Relaxed structures: TiRuP

Films of TiRuP with (10-10) faces were cut to different thicknesses. Each has the bulk's composition, and bare surfaces. The in-plane lattice was held at the bulk's, and all atoms relaxed.

TiRuP (P-62m), relaxed in r2SCAN:
{"group": "P-62m", "cell": {"a": 6.221, "c": 3.667}, "sites": [["P", "1a", 0, 0, 0], ["P", "2d", "1/3", "2/3", 0.5], ["Ru", "3g", 0, 0.2511, 0.5], ["Ti", "3f", 0, 0.5827, 0]]}

The (10-10) surface of TiRuP (P-62m), 5.4 Å film, relaxed in r2SCAN:
9
Lattice="6.2205 0 0 0 3.6667 0 0 0 17.4667" pbc="T T F"
Ti 1.746 0 6.747
P 6.179 1.833 6.851
Ru 3.858 1.833 7.368
P 3.335 0 8.733
Ti 5.793 0 8.733
Ru 1.52 1.833 8.733
Ru 3.858 1.833 10.099
P 6.179 1.833 10.615
Ti 1.746 0 10.72

The (10-10) surface of TiRuP (P-62m), 5.4 Å film, relaxed in PBEsol:
9
Lattice="6.1981 0 0 0 3.6315 0 0 0 17.4667" pbc="T T F"
Ti 1.744 0 6.742
P 6.161 1.816 6.868
Ru 3.849 1.816 7.366
P 3.299 0 8.733
Ti 5.76 0 8.733
Ru 1.522 1.816 8.733
Ru 3.849 1.816 10.1
P 6.161 1.816 10.599
Ti 1.744 0 10.724

The (10-10) surface of TiRuP (P-62m), 10.7 Å film, relaxed in r2SCAN:
18
Lattice="6.2205 0 0 0 3.6667 0 0 0 22.8351" pbc="T T F"
Ti 1.663 0 6.75
P 6.169 1.833 6.877
Ru 3.873 1.833 7.351
P 3.244 0 8.689
Ru 1.542 1.833 8.724
Ti 5.763 0 8.759
Ru 3.899 1.833 10.068
P 0.002 1.833 10.539
Ti 1.839 0 10.954
Ti 4.949 0 11.881
P 3.113 1.833 12.296
Ru 0.789 1.833 12.767
P 0.133 0 14.146
Ti 2.653 0 14.076
Ru 4.652 1.833 14.111
Ru 0.762 1.833 15.484
P 3.058 1.833 15.958
Ti 4.773 0 16.085

The (10-10) surface of TiRuP (P-62m), 10.7 Å film, relaxed in PBEsol:
18
Lattice="6.1981 0 0 0 3.6315 0 0 0 22.8351" pbc="T T F"
Ti 1.674 0 6.753
P 6.151 1.816 6.904
Ru 3.859 1.816 7.363
P 3.214 0 8.705
Ru 1.541 1.816 8.738
Ti 5.731 0 8.768
Ru 3.887 1.816 10.069
P 0.003 1.816 10.543
Ti 1.832 0 10.952
Ti 4.931 0 11.883
P 3.102 1.816 12.292
Ru 0.788 1.816 12.766
P 0.115 0 14.13
Ti 2.632 0 14.067
Ru 4.64 1.816 14.097
Ru 0.76 1.816 15.472
P 3.052 1.816 15.932
Ti 4.773 0 16.082

The (10-10) surface of TiRuP (P-62m), 16.1 Å film, relaxed in r2SCAN:
27
Lattice="6.2205 0 0 0 3.6667 0 0 0 28.2034" pbc="T T F"
Ti 1.66 0 6.749
P 6.162 1.833 6.862
Ru 3.867 1.833 7.341
P 3.238 0 8.692
Ti 5.753 0 8.744
Ru 1.535 1.833 8.711
Ru 3.893 1.833 10.059
P 6.218 1.833 10.524
Ti 1.832 0 10.966
Ti 4.93 0 11.868
P 3.121 1.833 12.304
Ru 0.794 1.833 12.748
P 0.019 0 14.102
Ti 2.612 0 14.102
Ru 4.67 1.833 14.102
Ru 0.794 1.833 15.456
P 3.121 1.833 15.899
Ti 4.93 0 16.335
Ti 1.832 0 17.238
P 6.218 1.833 17.679
Ru 3.893 1.833 18.144
P 3.238 0 19.512
Ti 5.753 0 19.459
Ru 1.535 1.833 19.492
Ru 3.867 1.833 20.862
P 6.162 1.833 21.342
Ti 1.66 0 21.454

The (10-10) surface of TiRuP (P-62m), 16.1 Å film, relaxed in PBEsol:
27
Lattice="6.1981 0 0 0 3.6315 0 0 0 28.2034" pbc="T T F"
Ti 1.671 0 6.762
P 6.144 1.816 6.899
Ru 3.855 1.816 7.364
P 3.207 0 8.718
Ru 1.535 1.816 8.735
Ti 5.722 0 8.764
Ru 3.881 1.816 10.071
P 6.197 1.816 10.538
Ti 1.824 0 10.969
Ti 4.917 0 11.881
P 3.109 1.816 12.311
Ru 0.787 1.816 12.757
P 0.019 0 14.102
Ti 2.595 0 14.102
Ru 4.659 1.816 14.102
Ru 0.787 1.816 15.446
P 3.109 1.816 15.892
Ti 4.917 0 16.322
Ti 1.824 0 17.234
P 6.197 1.816 17.666
Ru 3.881 1.816 18.132
Ti 5.722 0 19.439
P 3.207 0 19.486
Ru 1.535 1.816 19.468
Ru 3.855 1.816 20.839
P 6.144 1.816 21.304
Ti 1.671 0 21.441

The (10-10) surface of TiRuP (P-62m), 21.5 Å film, relaxed in r2SCAN:
36
Lattice="6.2205 0 0 0 3.6667 0 0 0 33.5718" pbc="T T F"
Ti 1.657 0 6.736
P 6.16 1.833 6.853
Ru 3.866 1.833 7.333
P 3.233 0 8.68
Ti 5.751 0 8.736
Ru 1.532 1.833 8.701
Ru 3.891 1.833 10.049
P 6.215 1.833 10.516
Ti 1.829 0 10.957
Ti 4.926 0 11.865
P 3.117 1.833 12.293
Ru 0.79 1.833 12.74
P 0.012 0 14.107
Ti 2.605 0 14.083
Ru 4.667 1.833 14.088
Ru 0.792 1.833 15.448
P 3.121 1.833 15.884
Ti 4.93 0 16.346
Ti 1.82 0 17.225
P 0.011 1.833 17.688
Ru 3.902 1.833 18.124
P 3.122 0 19.464
Ti 5.715 0 19.489
Ru 1.557 1.833 19.484
Ru 3.9 1.833 20.832
P 0.007 1.833 21.279
Ti 1.816 0 21.707
Ti 4.939 0 22.615
P 3.105 1.833 23.056
Ru 0.78 1.833 23.523
Ti 2.641 0 24.836
P 0.122 0 24.891
Ru 4.643 1.833 24.87
Ru 0.756 1.833 26.239
P 3.05 1.833 26.718
Ti 4.768 0 26.836

The (10-10) surface of TiRuP (P-62m), 21.5 Å film, relaxed in PBEsol:
36
Lattice="6.1981 0 0 0 3.6315 0 0 0 33.5718" pbc="T T F"
Ti 1.67 0 6.765
P 6.142 1.816 6.9
Ru 3.853 1.816 7.365
P 3.205 0 8.72
Ru 1.532 1.816 8.736
Ti 5.72 0 8.766
Ru 3.879 1.816 10.071
P 6.194 1.816 10.54
Ti 1.821 0 10.972
Ti 4.914 0 11.888
P 3.105 1.816 12.31
Ru 0.784 1.816 12.761
P 0.012 0 14.117
Ti 2.587 0 14.094
Ru 4.655 1.816 14.098
Ru 0.784 1.816 15.448
P 3.108 1.816 15.887
Ti 4.916 0 16.341
Ti 1.817 0 17.231
P 0.009 1.816 17.684
Ru 3.883 1.816 18.124
P 3.111 0 19.455
Ti 5.687 0 19.478
Ru 1.556 1.816 19.473
Ru 3.883 1.816 20.811
P 0.006 1.816 21.262
Ti 1.814 0 21.684
Ti 4.92 0 22.6
P 3.095 1.816 23.031
Ru 0.78 1.816 23.501
Ti 2.621 0 24.806
Ru 4.632 1.816 24.836
P 0.106 0 24.852
Ru 0.754 1.816 26.207
P 3.043 1.816 26.672
Ti 4.769 0 26.807
